Relaxed structures from a DFT study of Ti on Al's site in AlAs (F-43m)

They can include metastable forms, forms that only their symmetry keeps from distorting, and reference structures, such as a clean host or a free molecule. Many lattices were held, and may come from another functional.

A supercell with the defect (31 Al, 32 As and 1 Ti atoms, charge +1), relaxed in r2SCAN:
64
Lattice="0 11.3537 0 -11.3537 0 0 0 0 11.3537" pbc="T T T"
Al -5.676 0.001 0
Ti 0 0.001 0
Al -2.858 2.859 0.022
Al -5.676 5.677 0
Al 0 5.678 0
Al -8.495 8.496 0.021
As -9.924 1.43 1.43
As -4.265 1.419 1.42
As -7.095 4.259 1.424
As -1.42 4.264 1.42
As -9.935 7.09 1.42
As -4.26 7.094 1.424
As -7.09 9.934 1.42
As -1.43 9.924 1.43
Al -5.676 2.842 2.841
Al -8.512 5.678 2.841
Al -2.842 5.677 2.842
Al -5.677 8.512 2.841
Al -2.858 0.022 2.858
Al -0.022 2.859 2.858
Al -11.332 8.496 2.858
Al -8.495 11.332 2.858
As -7.095 1.423 4.26
As -1.42 1.419 4.265
As -9.931 4.259 4.26
As -4.259 4.258 4.259
As -7.095 7.094 4.259
As -1.424 7.094 4.26
As -9.935 9.934 4.265
As -4.26 9.93 4.26
Al -5.676 0 5.676
Al 0 0.001 5.676
Al -8.511 2.842 5.676
Al -2.841 2.842 5.676
Al -5.676 5.677 5.676
Al 0 5.677 5.676
Al -8.511 8.512 5.676
Al -2.842 8.512 5.677
As -9.935 1.419 7.09
As -4.26 1.423 7.095
As -7.095 4.258 7.095
As -1.424 4.259 7.095
As -9.931 7.094 7.095
As -4.259 7.094 7.096
As -7.095 9.93 7.095
As -1.42 9.934 7.09
Al -8.495 0.022 8.495
Al -5.676 2.842 8.511
Al -11.331 2.859 8.495
Al -8.511 5.677 8.511
Al -2.841 5.678 8.512
Al -5.676 8.512 8.511
Al -0.021 8.496 8.495
Al -2.858 11.332 8.495
As -7.09 1.419 9.935
As -1.43 1.43 9.924
As -9.935 4.264 9.935
As -4.26 4.259 9.931
As -7.095 7.094 9.931
As -1.42 7.09 9.935
As -9.925 9.924 9.924
As -4.265 9.934 9.935
Al -8.495 2.859 11.331
Al -2.858 8.496 11.332

A supercell with the defect (107 Al, 108 As and 1 Ti atoms, charge +1), relaxed in r2SCAN:
216
Lattice="0 17.0306 0 -17.0306 0 0 0 0 17.0306" pbc="T T T"
Al -11.341 0 0
Al -5.69 0 0
Al -8.515 2.841 0
Al -2.862 2.861 0.024
Al -5.68 5.681 0.004
Al 0 5.69 0
Al -14.189 8.515 0
Al -8.515 8.516 0
Al -2.841 8.515 0
Al 0 11.341 0
Al -11.35 11.35 0.004
Al -14.169 14.169 0.024
Al -8.515 14.19 0
As -15.6 1.43 1.433
As -9.932 1.42 1.42
As -4.269 1.419 1.42
As -12.77 4.261 1.423
As -7.098 4.259 1.42
As -1.42 4.268 1.42
As -15.611 7.099 1.42
As -9.934 7.096 1.42
As -4.259 7.098 1.42
As -12.772 9.933 1.42
As -7.096 9.935 1.42
As -1.42 9.931 1.42
As -15.612 12.762 1.42
As -9.933 12.771 1.42
As -4.26 12.771 1.423
As -12.762 15.611 1.42
As -7.099 15.61 1.42
As -1.426 15.605 1.426
Al -8.515 0 2.841
Al -11.348 2.839 2.838
Al -5.685 2.845 2.845
Al -14.192 5.683 2.838
Al -8.516 5.679 2.84
Al -2.845 5.685 2.845
Al -11.352 8.515 2.84
Al -5.679 8.516 2.84
Al 0 8.515 2.841
Al -14.186 11.346 2.845
Al -2.839 11.348 2.839
Al -8.515 11.352 2.84
Al -11.346 14.186 2.845
Al -5.682 14.192 2.838
Al -2.86 0.023 2.86
Al -0.024 2.861 2.862
Al -17.008 14.17 2.86
Al -14.169 17.006 2.862
As -12.77 1.423 4.261
As -7.098 1.419 4.259
As -1.42 1.419 4.269
As -15.607 4.26 4.261
As -9.935 4.258 4.258
As -4.259 4.259 4.259
As -12.773 7.096 4.258
As -7.097 7.096 4.258
As -1.42 7.098 4.259
As -15.612 9.933 4.259
As -9.934 9.934 4.258
As -4.258 9.935 4.258
As -12.772 12.771 4.259
As -7.096 12.772 4.258
As -1.423 12.771 4.26
As -15.612 15.61 4.269
As -9.933 15.611 4.259
As -4.26 15.607 4.26
Al -5.68 0.004 5.68
Al 0 0 5.69
Al -14.192 2.839 5.683
Al -8.516 2.84 5.678
Al -2.845 2.845 5.685
Al -11.353 5.678 5.678
Al -5.679 5.679 5.679
Al -0.004 5.681 5.68
Al -14.19 8.515 5.678
Al -8.515 8.515 5.678
Al -2.84 8.516 5.679
Al -17.027 11.351 5.68
Al -11.351 11.352 5.679
Al -5.678 11.353 5.678
Al -14.186 14.186 5.685
Al -8.515 14.191 5.679
Al -2.839 14.192 5.682
Al -11.35 17.027 5.68
As -15.611 1.42 7.099
As -9.935 1.42 7.096
As -4.259 1.419 7.098
As -12.773 4.258 7.096
As -7.097 4.258 7.097
As -1.42 4.259 7.098
As -15.611 7.096 7.096
As -9.935 7.096 7.096
As -4.258 7.096 7.097
As -12.772 9.934 7.097
As -7.096 9.934 7.096
As -1.42 9.935 7.096
As -15.612 12.771 7.098
As -9.934 12.772 7.097
As -4.258 12.772 7.096
As -12.772 15.611 7.098
As -7.096 15.611 7.096
As -1.42 15.61 7.099
Al -14.189 0 8.515
Al -8.515 0 8.515
Al -2.841 0 8.515
Al -11.352 2.84 8.515
Al -5.678 2.84 8.516
Al 0 2.841 8.515
Al -14.19 5.679 8.515
Al -8.515 5.678 8.515
Al -2.84 5.679 8.516
Al -11.352 8.515 8.515
Al -5.678 8.515 8.515
Al 0 8.516 8.515
Al -14.19 11.352 8.516
Al -8.515 11.353 8.515
Al -2.84 11.352 8.515
Al -11.352 14.191 8.516
Al -5.679 14.191 8.515
Al 0 14.19 8.515
As -12.772 1.419 9.933
As -7.096 1.42 9.935
As -1.42 1.42 9.932
As -15.611 4.259 9.933
As -9.934 4.258 9.934
As -4.258 4.258 9.935
As -12.772 7.096 9.934
As -7.096 7.096 9.935
As -1.42 7.096 9.934
As -15.611 9.934 9.935
As -9.935 9.934 9.935
As -4.258 9.934 9.934
As -12.773 12.772 9.935
As -7.097 12.772 9.934
As -1.42 12.771 9.933
As -15.611 15.611 9.932
As -9.934 15.611 9.934
As -4.259 15.611 9.933
Al -11.35 0.004 11.35
Al 0 0 11.341
Al -14.186 2.845 11.346
Al -2.838 2.839 11.348
Al -17.027 5.681 11.35
Al -14.192 14.193 11.348
Al -2.845 14.186 11.346
Al -8.515 2.84 11.352
Al -11.351 5.679 11.351
Al -5.678 5.678 11.353
Al -14.19 8.516 11.352
Al -8.515 8.515 11.352
Al -2.84 8.515 11.352
Al -11.353 11.353 11.353
Al -5.679 11.352 11.351
Al -0.004 11.35 11.35
Al -8.516 14.191 11.352
Al -5.68 17.027 11.35
As -15.611 1.42 12.763
As -9.933 1.419 12.772
As -4.261 1.423 12.77
As -12.772 4.259 12.772
As -7.096 4.258 12.773
As -1.423 4.261 12.77
As -15.611 7.098 12.772
As -9.934 7.096 12.772
As -4.258 7.096 12.773
As -12.773 9.935 12.773
As -7.097 9.934 12.772
As -1.42 9.933 12.772
As -15.607 12.77 12.77
As -9.935 12.772 12.773
As -4.259 12.771 12.772
As -12.77 15.608 12.77
As -7.098 15.611 12.772
As -1.42 15.611 12.762
Al -14.169 0.023 14.169
Al -8.515 0 14.189
Al -11.346 2.845 14.186
Al -5.683 2.839 14.192
Al -17.008 2.862 14.169
Al -14.186 5.685 14.186
Al -8.515 5.679 14.19
Al -2.838 5.683 14.192
Al -11.352 8.516 14.19
Al -5.678 8.515 14.19
Al 0 8.515 14.189
Al -14.192 11.348 14.192
Al -2.845 11.346 14.186
Al -8.516 11.352 14.19
Al -11.348 14.193 14.192
Al -5.685 14.186 14.186
Al -0.024 14.169 14.169
Al -2.862 17.006 14.169
As -12.763 1.42 15.611
As -7.099 1.42 15.611
As -1.432 1.43 15.601
As -15.611 4.268 15.611
As -9.933 4.259 15.611
As -4.261 4.26 15.607
As -12.772 7.098 15.611
As -7.096 7.096 15.611
As -1.42 7.099 15.611
As -15.611 9.931 15.611
As -9.935 9.934 15.611
As -4.259 9.933 15.612
As -12.77 12.77 15.607
As -7.098 12.771 15.612
As -1.42 12.762 15.612
As -15.601 15.598 15.601
As -9.932 15.611 15.611
As -4.269 15.61 15.612
Ti -17.027 0.004 17.027
Al -14.169 2.862 17.008
Al -11.35 5.681 17.027
Al -5.68 11.351 17.027
Al -2.86 14.17 17.008

A supercell with the defect (31 Al, 32 As and 1 Ti atoms, charge +1), relaxed in HSE06 with r2SCAN's correction to the forces for the k-mesh:
64
Lattice="0 11.3524 0 -11.3524 0 0 0 0 11.3524" pbc="T T T"
Al -5.676 0.001 0
Ti 0 0.001 0
Al -2.857 2.858 0.024
Al -5.676 5.677 -0.001
Al 0 5.677 0
Al -8.494 8.495 0.024
As -9.925 1.428 1.427
As -4.265 1.419 1.42
As -7.095 4.258 1.423
As -1.42 4.265 1.42
As -9.934 7.088 1.42
As -4.259 7.094 1.423
As -7.088 9.933 1.42
As -1.429 9.924 1.429
Al -5.676 2.842 2.841
Al -8.511 5.677 2.841
Al -2.841 5.677 2.841
Al -5.675 8.511 2.841
Al -2.857 0.023 2.857
Al -0.024 2.859 2.857
Al -11.329 8.495 2.857
Al -8.494 11.329 2.857
As -7.095 1.422 4.258
As -1.42 1.419 4.265
As -9.93 4.257 4.258
As -4.259 4.257 4.259
As -7.095 7.094 4.259
As -1.423 7.094 4.259
As -9.934 9.932 4.265
As -4.259 9.929 4.259
Al -5.676 0.001 5.676
Al 0 0.001 5.676
Al -8.51 2.842 5.675
Al -2.841 2.842 5.676
Al -5.676 5.677 5.676
Al 0.001 5.677 5.676
Al -8.51 8.511 5.676
Al -2.841 8.511 5.675
As -9.933 1.419 7.088
As -4.258 1.422 7.095
As -7.095 4.258 7.095
As -1.423 4.258 7.095
As -9.93 7.094 7.095
As -4.259 7.094 7.095
As -7.095 9.93 7.095
As -1.42 9.933 7.088
Al -8.493 0.025 8.493
Al -5.675 2.842 8.51
Al -11.328 2.859 8.493
Al -8.51 5.677 8.51
Al -2.841 5.677 8.511
Al -5.676 8.511 8.51
Al -0.024 8.495 8.494
Al -2.857 11.329 8.494
As -7.088 1.419 9.933
As -1.427 1.428 9.925
As -9.934 4.265 9.934
As -4.258 4.257 9.93
As -7.095 7.094 9.93
As -1.42 7.088 9.934
As -9.925 9.926 9.925
As -4.265 9.932 9.934
Al -8.493 2.859 11.328
Al -2.857 8.495 11.329

A supercell with the defect (31 Al, 32 As and 1 Ti atoms, charge +1), relaxed in PBEsol with r2SCAN's correction to the forces for the k-mesh:
64
Lattice="0 11.3638 0 -11.3638 0 0 0 0 11.3638" pbc="T T T"
Al -5.682 0.001 -0.001
Al -2.859 2.86 0.021
Al -5.681 5.683 0
Al 0.001 5.683 -0.001
Al -8.504 8.505 0.021
As -9.941 1.423 1.426
As -4.268 1.419 1.421
As -7.101 4.263 1.426
As -1.42 4.268 1.42
As -9.945 7.096 1.421
As -4.262 7.102 1.425
As -7.096 9.944 1.42
As -1.417 9.947 1.417
Al -5.681 2.844 2.844
Al -8.52 5.683 2.844
Al -2.844 5.681 2.844
Al -5.683 8.52 2.844
Al -2.857 0.021 2.857
Al -0.021 2.86 2.859
Al -11.343 8.507 2.857
Al -8.505 11.343 2.859
As -7.102 1.424 4.264
As -1.421 1.419 4.268
As -9.94 4.262 4.264
As -4.263 4.261 4.264
As -7.102 7.1 4.263
As -1.425 7.102 4.262
As -9.945 9.943 4.269
As -4.262 9.939 4.262
Al -5.681 0 5.681
Al 0.001 0.001 5.681
Al -8.52 2.844 5.683
Al -2.844 2.844 5.681
Al -5.682 5.682 5.682
Al 0 5.683 5.681
Al -8.52 8.52 5.681
Al -2.844 8.52 5.683
As -9.944 1.419 7.097
As -4.263 1.424 7.102
As -7.102 4.262 7.102
As -1.425 4.262 7.101
As -9.94 7.1 7.102
As -4.263 7.1 7.102
As -7.101 9.938 7.101
As -1.42 9.944 7.096
Al -8.505 0.02 8.505
Al -5.683 2.844 8.52
Al -11.344 2.859 8.505
Al -8.52 5.681 8.52
Al -2.844 5.683 8.52
Al -5.681 8.52 8.52
Al -0.021 8.505 8.504
Al -2.859 11.343 8.504
As -7.097 1.419 9.944
As -1.426 1.423 9.941
As -9.944 4.267 9.945
As -4.263 4.262 9.94
As -7.102 7.1 9.94
As -1.421 7.096 9.945
As -9.941 9.938 9.941
As -4.269 9.943 9.945
Al -8.505 2.859 11.344
Al -2.857 8.507 11.343
Ti -11.359 0.006 11.359
